Computed properties of WMoSe6 (P4mm)

This crystal was modelled from WMoO6 (P4mm; itself made from WO3 by substitution) by replacing O by Se.

The geometry is from PBEsol (VASP, 520 eV cutoff) under symmetry constraints. Values from the machine-learned potential PET-OMAD-S follow a separate relaxation.

Computing times, on virtual CPUs of a shared server
Method | k-points | One run
PBEsol (VASP) | 6×6×8 | 3.1 min on 2 CPUs
rSCAN (VASP) | 6×6×8 | 6.9 min on 2 CPUs
PET-OMAD-S | n/a | under 1 s on 1 CPU
One run is the wall time to compute the 8-atom cell from scratch, at fixed geometry with those k-points, plus any analysis of its bands, orbitals and charges, which differs between methods.

A machine-learned potential finds that this structure, once disturbed, distorts and gains at least 232 meV per atom. The density of states is a broadened average over interpolated bands, and can be 20% or more from the value at the Fermi level itself. The orbitals' densities at the program's own Fermi level add up to more than the PBEsol density of states. Two such values in three are over 10% too low, and some by half.

Property | PBEsol | PET-OMAD-S
Formation energy (eV/atom) | 0.197 | n/a
Volume per atom (Å³) | 32.97 | 32.09
Density of states at E_F (states/eV per atom) | 0.34 | n/a

It has no band gap in PBEsol, and the states at the Fermi level are mainly Se p and Mo d. With 8×8×10 k-points in place of 6×6×8, PBEsol gives a density of states at E_F of 0.40 states/eV per atom.

At 0 K, PET-OMAD-S finds it unstable, with imaginary vibration at the zone centre (down to 65i cm⁻¹). In PBEsol it is unstable against its elements.

data_WMoSe6
_symmetry_space_group_name_H-M 'P4mm'
_symmetry_Int_Tables_number 99
_cell_length_a 6.617
_cell_length_b 6.617
_cell_length_c 6.025
_cell_angle_alpha 90
_cell_angle_beta 90
_cell_angle_gamma 90
loop_
_atom_site_label
_atom_site_fract_x
_atom_site_fract_y
_atom_site_fract_z
Se1 0.5 0.5 0.5213
Se2 0 0 0.4809
Se3 0.2493 0.2493 0.9993
Mo1 0.5 0.5 0.8939
W1 0 0 0.1067